Trigonal Ca2ZrTiO6 from first principles

Ca2ZrTiO6 was built from Pb2ZrTiO6 (P4/mmm; itself made from PbTiO3 by substitution) by replacing Pb by Sn, then replacing Sn by Ca, then relaxing it anew from a structure of space group R3m.

Method
PBEsol: plane-wave DFT (Quantum ESPRESSO), gave the structure
SevenNet-0: machine-learned potential, relaxed for itself

Computing times, on virtual CPUs of a shared server
Method | k-points | One run
PBEsol (Quantum ESPRESSO) | 6×6×6 | 3 min on 2 CPUs
revTPSS (VASP) | 6×6×6 | not given
SevenNet-0 | n/a | under 1 s on 1 CPU
One run is the wall time to compute the 10-atom cell from scratch, at fixed geometry with those k-points, plus any analysis of its bands, orbitals and charges, which differs between methods.

A machine-learned potential finds that this structure, once disturbed, distorts and gains at least 83 meV per atom.

Structure
data_Ca2ZrTiO6
_symmetry_space_group_name_H-M 'R3m'
_symmetry_Int_Tables_number 160
_cell_length_a 5.595
_cell_length_b 5.595
_cell_length_c 14.057
_cell_angle_alpha 90
_cell_angle_beta 90
_cell_angle_gamma 120
loop_
_atom_site_label
_atom_site_fract_x
_atom_site_fract_y
_atom_site_fract_z
O1 0.1653 0.3305 0.0896
O2 0.0214 0.5107 0.251
Ti1 0 0 0.4893
Zr1 0 0 0.9893
Ca1 0 0 0.2168
Ca2 0 0 0.7152

Ca has 3 O at 2.38 to 2.40 Å; Zr has 6 O at 1.99 to 2.13 Å; Ti has 6 O at 1.88 to 2.02 Å.

Properties
Property | Method and value
Band gap (eV) | PBEsol gives 2.87
Formation energy (eV/atom) | PBEsol gives −3.229, SevenNet-0 gives −3.124
Volume per atom (Å³) | PBEsol gives 12.70, SevenNet-0 gives 13.29
Harmonic-mean electron mass (m_e) | PBEsol gives 1.074
Harmonic-mean hole mass (m_e) | PBEsol gives 1.39

In PBEsol the gap is direct; the valence edge is mainly O p; the conduction edge is mainly Ti d and Zr d.

Stability
At 0 K, SevenNet-0 finds it unstable, with imaginary vibration at the zone centre (down to 202i cm⁻¹). In PBEsol another structure, of space group P4mm, lies 19 meV/atom lower.